Relaxed structures: RbCuC2

In RbCuC2, every Rb atom was replaced by Na, K or Cs. Each began in the structure of RbCuC2, and the atoms and the lattice relaxed within its symmetry.

RbCuC2 (P4/mmm), relaxed in r2SCAN+D3(BJ) (GPAW):
{"group": "P4/mmm", "cell": {"a": 4.455, "c": 4.913}, "sites": [["C", "2h", 0.5, 0.5, 0.1268], ["Cu", "1d", 0.5, 0.5, 0.5], ["Rb", "1a", 0, 0, 0]]}

NaCuC2 (P4/mmm), relaxed in PBEsol (GPAW):
{"group": "P4/mmm", "cell": {"a": 3.716, "c": 4.925}, "sites": [["C", "2h", 0.5, 0.5, 0.1271], ["Cu", "1d", 0.5, 0.5, 0.5], ["Na", "1a", 0, 0, 0]]}

NaCuC2 (P4/mmm), relaxed in r2SCAN+D3(BJ) (GPAW):
{"group": "P4/mmm", "cell": {"a": 3.683, "c": 4.92}, "sites": [["C", "2h", 0.5, 0.5, 0.1264], ["Cu", "1d", 0.5, 0.5, 0.5], ["Na", "1a", 0, 0, 0]]}

KCuC2 (P4/mmm), relaxed in r2SCAN+D3(BJ) (GPAW):
{"group": "P4/mmm", "cell": {"a": 4.204, "c": 4.913}, "sites": [["C", "2h", 0.5, 0.5, 0.1267], ["Cu", "1d", 0.5, 0.5, 0.5], ["K", "1a", 0, 0, 0]]}

CsCuC2 (P4/mmm), relaxed in HSE06 (VASP):
{"group": "P4/mmm", "cell": {"a": 4.849, "c": 4.957}, "sites": [["C", "2h", 0.5, 0.5, 0.1254], ["Cs", "1a", 0, 0, 0], ["Cu", "1d", 0.5, 0.5, 0.5]]}

CsCuC2 (P4/mmm), relaxed in PBEsol (GPAW):
{"group": "P4/mmm", "cell": {"a": 4.732, "c": 4.92}, "sites": [["C", "2h", 0.5, 0.5, 0.1275], ["Cs", "1a", 0, 0, 0], ["Cu", "1d", 0.5, 0.5, 0.5]]}

CsCuC2 (P4/mmm), relaxed in r2SCAN+D3(BJ) (GPAW):
{"group": "P4/mmm", "cell": {"a": 4.756, "c": 4.913}, "sites": [["C", "2h", 0.5, 0.5, 0.1268], ["Cs", "1a", 0, 0, 0], ["Cu", "1d", 0.5, 0.5, 0.5]]}

CsCuC2 (P4/mmm), held on the lattice of RbCuC2, relaxed in HSE06 (VASP):
{"group": "P4/mmm", "cell": {"a": 4.572, "c": 4.958}, "sites": [["C", "2h", 0.5, 0.5, 0.1251], ["Cs", "1a", 0, 0, 0], ["Cu", "1d", 0.5, 0.5, 0.5]]}

CsCuC2 (P4/mmm), held on the lattice of RbCuC2, relaxed in PBEsol (GPAW):
{"group": "P4/mmm", "cell": {"a": 4.457, "c": 4.92}, "sites": [["C", "2h", 0.5, 0.5, 0.1273], ["Cs", "1a", 0, 0, 0], ["Cu", "1d", 0.5, 0.5, 0.5]]}

CsCuC2 (P4/mmm), held on the lattice of RbCuC2, relaxed in r2SCAN+D3(BJ) (GPAW):
{"group": "P4/mmm", "cell": {"a": 4.455, "c": 4.913}, "sites": [["C", "2h", 0.5, 0.5, 0.1266], ["Cs", "1a", 0, 0, 0], ["Cu", "1d", 0.5, 0.5, 0.5]]}
